Relaxed structures: Ba3Sc2HfO9

In Ba3Sc2HfO9, every Ba atom was replaced by Ca or Sr. Each began in the structure of Ba3Sc2HfO9, and the atoms and the lattice relaxed within its symmetry.

Ca3Sc2HfO9 (P-3m1), unstable to distortion according to a learned potential, relaxed in PBEsol (VASP):
{"group": "P-3m1", "cell": {"a": 5.714, "c": 7.139}, "sites": [["Ca", "1a", 0, 0, 0], ["Ca", "2d", "1/3", "2/3", 0.2579], ["Hf", "1b", 0, 0, 0.5], ["O", "3e", 0, 0.5, 0], ["O", "6i", 0.1601, 0.3202, 0.678], ["Sc", "2d", "1/3", "2/3", 0.8237]]}

Ca3Sc2HfO9 (P-3m1), held on the lattice of Ba3Sc2HfO9, relaxed in r2SCAN (VASP):
{"group": "P-3m1", "cell": {"a": 5.909, "c": 7.252}, "sites": [["Ca", "1a", 0, 0, 0], ["Ca", "2d", "1/3", "2/3", 0.2488], ["Hf", "1b", 0, 0, 0.5], ["O", "3e", 0, 0.5, 0], ["O", "6i", 0.159, 0.318, 0.6768], ["Sc", "2d", "1/3", "2/3", 0.8189]]}

Ca3Sc2HfO9 (P-3m1), held on the lattice of Ba3Sc2HfO9, relaxed in PBEsol (VASP):
{"group": "P-3m1", "cell": {"a": 5.869, "c": 7.201}, "sites": [["Ca", "1a", 0, 0, 0], ["Ca", "2d", "1/3", "2/3", 0.2447], ["Hf", "1b", 0, 0, 0.5], ["O", "3e", 0, 0.5, 0], ["O", "6i", 0.1589, 0.3178, 0.6784], ["Sc", "2d", "1/3", "2/3", 0.8182]]}
